Relaxed structures: Zr2Si

A uniaxial stress strained Zr2Si along [001]. Positive strain is tensile. The atoms and the rest of the lattice relaxed, so that the only stress is the imposed one.

Zr2Si (I4/mcm), relaxed in rMS-RPBEl (VASP):
{"group": "I4/mcm", "cell": {"a": 6.632, "c": 5.306}, "sites": [["Si", "4a", 0, 0, 0.25], ["Zr", "8h", 0.1579, 0.3421, 0.5]]}

Zr2Si (I4/mcm), -0.75% uniaxial strain along [001], relaxed in r2SCAN (VASP):
{"group": "I4/mcm", "cell": {"a": 6.644, "c": 5.252}, "sites": [["Si", "4a", 0, 0, 0.25], ["Zr", "8h", 0.1575, 0.3425, 0.5]]}

Zr2Si (I4/mcm), -0.75% uniaxial strain along [001], relaxed in PBEsol (Quantum ESPRESSO):
{"group": "I4/mcm", "cell": {"a": 6.568, "c": 5.222}, "sites": [["Si", "4a", 0, 0, 0.25], ["Zr", "8h", 0.1576, 0.3424, 0.5]]}

Zr2Si (I4/mcm), -0.75% uniaxial strain along [001], relaxed in rMS-RPBEl (VASP):
{"group": "I4/mcm", "cell": {"a": 6.644, "c": 5.266}, "sites": [["Si", "4a", 0, 0, 0.25], ["Zr", "8h", 0.1578, 0.3422, 0.5]]}

Zr2Si (I4/mcm), +0.75% uniaxial strain along [001], relaxed in r2SCAN (VASP):
{"group": "I4/mcm", "cell": {"a": 6.621, "c": 5.331}, "sites": [["Si", "4a", 0, 0, 0.25], ["Zr", "8h", 0.1576, 0.3424, 0.5]]}

Zr2Si (I4/mcm), +0.75% uniaxial strain along [001], relaxed in PBEsol (Quantum ESPRESSO):
{"group": "I4/mcm", "cell": {"a": 6.541, "c": 5.301}, "sites": [["Si", "4a", 0, 0, 0.25], ["Zr", "8h", 0.1577, 0.3423, 0.5]]}

Zr2Si (I4/mcm), +0.75% uniaxial strain along [001], relaxed in rMS-RPBEl (VASP):
{"group": "I4/mcm", "cell": {"a": 6.62, "c": 5.345}, "sites": [["Si", "4a", 0, 0, 0.25], ["Zr", "8h", 0.158, 0.342, 0.5]]}

Zr2Si (I4/mcm), +1.5% uniaxial strain along [001], relaxed in r2SCAN (VASP):
{"group": "I4/mcm", "cell": {"a": 6.608, "c": 5.371}, "sites": [["Si", "4a", 0, 0, 0.25], ["Zr", "8h", 0.1577, 0.3423, 0.5]]}

Zr2Si (I4/mcm), +1.5% uniaxial strain along [001], relaxed in PBEsol (Quantum ESPRESSO):
{"group": "I4/mcm", "cell": {"a": 6.527, "c": 5.34}, "sites": [["Si", "4a", 0, 0, 0.25], ["Zr", "8h", 0.1577, 0.3423, 0]]}

Zr2Si (I4/mcm), +1.5% uniaxial strain along [001], relaxed in rMS-RPBEl (VASP):
{"group": "I4/mcm", "cell": {"a": 6.607, "c": 5.385}, "sites": [["Si", "4a", 0, 0, 0.25], ["Zr", "8h", 0.1581, 0.3419, 0.5]]}

Zr2Si (I4/mcm), +1.5% uniaxial strain along [001], other dimensions held, relaxed in r2SCAN (VASP):
{"group": "I4/mcm", "cell": {"a": 6.632, "c": 5.371}, "sites": [["Si", "4a", 0, 0, 0.25], ["Zr", "8h", 0.1577, 0.3423, 0.5]]}

Zr2Si (I4/mcm), +1.5% uniaxial strain along [001], other dimensions held, relaxed in PBEsol (Quantum ESPRESSO):
{"group": "I4/mcm", "cell": {"a": 6.554, "c": 5.34}, "sites": [["Si", "4a", 0, 0, 0.25], ["Zr", "8h", 0.1578, 0.3422, 0.5]]}

Zr2Si (I4/mcm), +1.5% uniaxial strain along [001], other dimensions held, relaxed in rMS-RPBEl (VASP):
{"group": "I4/mcm", "cell": {"a": 6.632, "c": 5.385}, "sites": [["Si", "4a", 0, 0, 0.25], ["Zr", "8h", 0.1582, 0.3418, 0.5]]}
